Crystal record: Ag3CoAl4 (P4/mmm)

Ag3CoAl4 was built from Ir3CoAl4 (P4/mmm) by replacing Ir by Ag.

We optimised the atoms and lattice with plane-wave r2SCAN in our DFT code, keeping the symmetry. For comparison we relaxed it with the hybrid HISS (our DFT code), PBEsol (our DFT code) and the machine-learned potential SevenNet-0.

Computing times, on virtual CPUs of a shared AMD EPYC server
Method | k-points | One run
r2SCAN (our DFT code) | 12×12×3 | 98 s on 1 CPU
PBEsol (our DFT code) | 12×12×3 | 50 s on 1 CPU
r2SCAN+SOC (VASP) | 12×12×3 | not given
SCAN (VASP) | 12×12×3 | not given
rMGGAC (VASP) | 12×12×3 | not given
HISS (our DFT code) | 10×10×3 | 51 s on 8 CPUs
SevenNet-0 | n/a | under 1 s on 1 CPU
PBEsol+DMFT (w2dynamics) | 12×12×2 | not given
One run is the wall time to compute the 8-atom cell from scratch, at fixed geometry with those k-points, plus any analysis of its bands, orbitals and charges, which differs between methods. DMFT's k-points and times are for primitive cells, which can have fewer atoms, and one run covers its bands and all the iterations of its loop.

r2SCAN tends to overstate a metal's moments. HISS tends to make a metal's bands too wide and its moments too large, so a GGA is often nearer to measurement. HISS is a doubly range-separated hybrid on PBE, with exact exchange only at middle range. The density of states is a broadened average over interpolated bands, and can be 20% or more from the value at the Fermi level itself. Bulk Ag3CoAl4 was computed with parallel spins. At its relaxed geometry under PBEsol, one antiparallel start ends within 15 meV per magnetic atom, so the true order is left open. That test may not hold for r2SCAN, which finds much larger moments.

data_Ag3CoAl4
_symmetry_space_group_name_H-M 'P4/mmm'
_symmetry_Int_Tables_number 123
_cell_length_a 2.928
_cell_length_b 2.928
_cell_length_c 14.022
_cell_angle_alpha 90
_cell_angle_beta 90
_cell_angle_gamma 90
loop_
_atom_site_label
_atom_site_fract_x
_atom_site_fract_y
_atom_site_fract_z
Al1 0.5 0.5 0.0956
Al2 0.5 0.5 0.364
Co1 0 0 0
Ag1 0 0 0.5
Ag2 0 0 0.2292

At 0 K, r2SCAN finds no imaginary vibration at the zone centre, though SevenNet-0 finds almost no stiffness against one strain.

Property | r2SCAN | HISS | PBEsol | SevenNet-0
Formation energy (eV/atom) | −0.133 | n/a | −0.192 | −0.232
Spin moment per atom (μB) | 0.11 | 0.16 | 0.06 | n/a
Volume per atom (Å³) | 15.02 | 15.25 | 14.80 | 15.63
Bulk modulus (GPa) | n/a | n/a | 116 | n/a
Density of states at E_F (states/eV per atom) | 0.28 | 0.20 | 0.37 | n/a
Highest phonon at Γ (cm⁻¹) | 375 | n/a | 357 | 324

It has no band gap in r2SCAN. It has none in HISS either. Dynamical mean-field theory (PBEsol+DMFT in w2dynamics; U = 7.3 eV and J = 0.88 eV on Co d) describes the paramagnet at 600 K. Such results depend on U and J. The paramagnet is a Fermi liquid. It has a mass enhancement of 1.3 and no large unscreened d moment.